Relaxed structures: KCuTe

One point defect at a time was put into KCuTe: K vacancy; Cu vacancy; K interstitial. The perfect cell has 24 atoms. Its lattice was held, and the atoms relaxed.

KCuTe (P-6m2), relaxed in r2SCAN+rVV10:
{"group": "P-6m2", "cell": {"a": 4.411, "c": 5.009}, "sites": [["Cu", "1d", "1/3", "2/3", 0.5], ["K", "1a", 0, 0, 0], ["Te", "1f", "2/3", "1/3", 0.5]]}

A neutral K vacancy in KCuTe (P-6m2), 24-atom cell, relaxed in r2SCAN:
{"group": "P-6m2", "cell": {"a": 8.86, "c": 10.175}, "sites": [["Cu", "2i", "2/3", "1/3", 0.2555], ["Cu", "6n", 0.1659, 0.3317, 0.2489], ["K", "1b", 0, 0, 0.5], ["K", "3j", 0.5013, 0.0025, 0], ["K", "3k", 0.5, 0.0001, 0.5], ["Te", "2h", "1/3", "2/3", 0.2491], ["Te", "6n", 0.3333, 0.1666, 0.2512]]}

A neutral K vacancy in KCuTe (P-6m2), 24-atom cell, relaxed in PBEsol:
{"group": "P-6m2", "cell": {"a": 8.772, "c": 10.097}, "sites": [["Cu", "2i", "2/3", "1/3", 0.2556], ["Cu", "6n", 0.166, 0.3321, 0.2495], ["K", "1b", 0, 0, 0.5], ["K", "3j", 0.5012, 0.0023, 0], ["K", "3k", 0.5003, 0.0006, 0.5], ["Te", "2h", "1/3", "2/3", 0.2493], ["Te", "6n", 0.3331, 0.1666, 0.251]]}

A neutral K vacancy in KCuTe (P-6m2), 24-atom cell, relaxed in r2SCAN+rVV10:
{"group": "P-6m2", "cell": {"a": 8.822, "c": 10.018}, "sites": [["Cu", "2i", "2/3", "1/3", 0.2548], ["Cu", "6n", 0.1659, 0.3318, 0.2482], ["K", "1b", 0, 0, 0.5], ["K", "3j", 0.5012, 0.0024, 0], ["K", "3k", 0.5, 0, 0.5], ["Te", "2h", "1/3", "2/3", 0.249], ["Te", "6n", 0.333, 0.1665, 0.2504]]}

A neutral Cu vacancy in KCuTe (P-6m2), 24-atom cell, spin-polarized, relaxed in r2SCAN:
{"group": "P-6m2", "cell": {"a": 8.86, "c": 10.175}, "sites": [["Cu", "1b", 0, 0, 0.5], ["Cu", "3j", 0.0066, 0.5033, 0], ["Cu", "3k", 0.5002, 0.0004, 0.5], ["K", "2h", "1/3", "2/3", 0.2421], ["K", "6n", 0.3274, 0.1637, 0.2416], ["Te", "1e", "2/3", "1/3", 0], ["Te", "1f", "2/3", "1/3", 0.5], ["Te", "3j", 0.1661, 0.3322, 0], ["Te", "3k", 0.1667, 0.3333, 0.5]]}

A neutral Cu vacancy in KCuTe (P-6m2), 24-atom cell, spin-polarized, relaxed in PBEsol:
{"group": "P-6m2", "cell": {"a": 8.772, "c": 10.097}, "sites": [["Cu", "1b", 0, 0, 0.5], ["Cu", "3j", 0.0064, 0.5032, 0], ["Cu", "3k", 0.5002, 0.0003, 0.5], ["K", "2h", "1/3", "2/3", 0.2408], ["K", "6n", 0.3278, 0.1639, 0.2416], ["Te", "1e", "2/3", "1/3", 0], ["Te", "1f", "2/3", "1/3", 0.5], ["Te", "3j", 0.165, 0.33, 0], ["Te", "3k", 0.1667, 0.3334, 0.5]]}

A neutral Cu vacancy in KCuTe (P-6m2), 24-atom cell, spin-polarized, relaxed in r2SCAN+rVV10:
{"group": "P-6m2", "cell": {"a": 8.822, "c": 10.018}, "sites": [["Cu", "1b", 0, 0, 0.5], ["Cu", "3j", 0.0065, 0.5032, 0], ["Cu", "3k", 0.5002, 0.0004, 0.5], ["K", "2h", "1/3", "2/3", 0.2426], ["K", "6n", 0.3276, 0.1638, 0.2423], ["Te", "1e", "2/3", "1/3", 0], ["Te", "1f", "2/3", "1/3", 0.5], ["Te", "3j", 0.1655, 0.331, 0], ["Te", "3k", 0.1667, 0.3334, 0.5]]}

A neutral K interstitial in KCuTe (P-6m2), 24-atom cell, relaxed in r2SCAN:
{"group": "P-6m2", "cell": {"a": 8.86, "c": 10.175}, "sites": [["Cu", "2g", 0, 0, 0.297], ["Cu", "6n", 0.0029, 0.5014, 0.2495], ["K", "1a", 0, 0, 0], ["K", "1c", "1/3", "2/3", 0], ["K", "1d", "1/3", "2/3", 0.5], ["K", "3j", 0.3875, 0.1937, 0], ["K", "3k", 0.3355, 0.1677, 0.5], ["Te", "2i", "2/3", "1/3", 0.2625], ["Te", "6n", 0.1651, 0.3303, 0.2455]]}

A neutral K interstitial in KCuTe (P-6m2), 24-atom cell, relaxed in PBEsol:
{"group": "P-6m2", "cell": {"a": 8.772, "c": 10.097}, "sites": [["Cu", "2g", 0, 0, 0.2953], ["Cu", "6n", 0.0026, 0.5013, 0.2497], ["K", "1a", 0, 0, 0], ["K", "1c", "1/3", "2/3", 0], ["K", "1d", "1/3", "2/3", 0.5], ["K", "3j", 0.3893, 0.1946, 0], ["K", "3k", 0.3353, 0.1676, 0.5], ["Te", "2i", "2/3", "1/3", 0.2638], ["Te", "6n", 0.165, 0.33, 0.2453]]}

A neutral K interstitial in KCuTe (P-6m2), 24-atom cell, relaxed in r2SCAN+rVV10:
{"group": "P-6m2", "cell": {"a": 8.822, "c": 10.018}, "sites": [["Cu", "2g", 0, 0, 0.3004], ["Cu", "6n", 0.0029, 0.5015, 0.2505], ["K", "1a", 0, 0, 0], ["K", "1c", "1/3", "2/3", 0], ["K", "1d", "1/3", "2/3", 0.5], ["K", "3j", 0.3861, 0.193, 0], ["K", "3k", 0.337, 0.1685, 0.5], ["Te", "2i", "2/3", "1/3", 0.2631], ["Te", "6n", 0.165, 0.33, 0.2461]]}
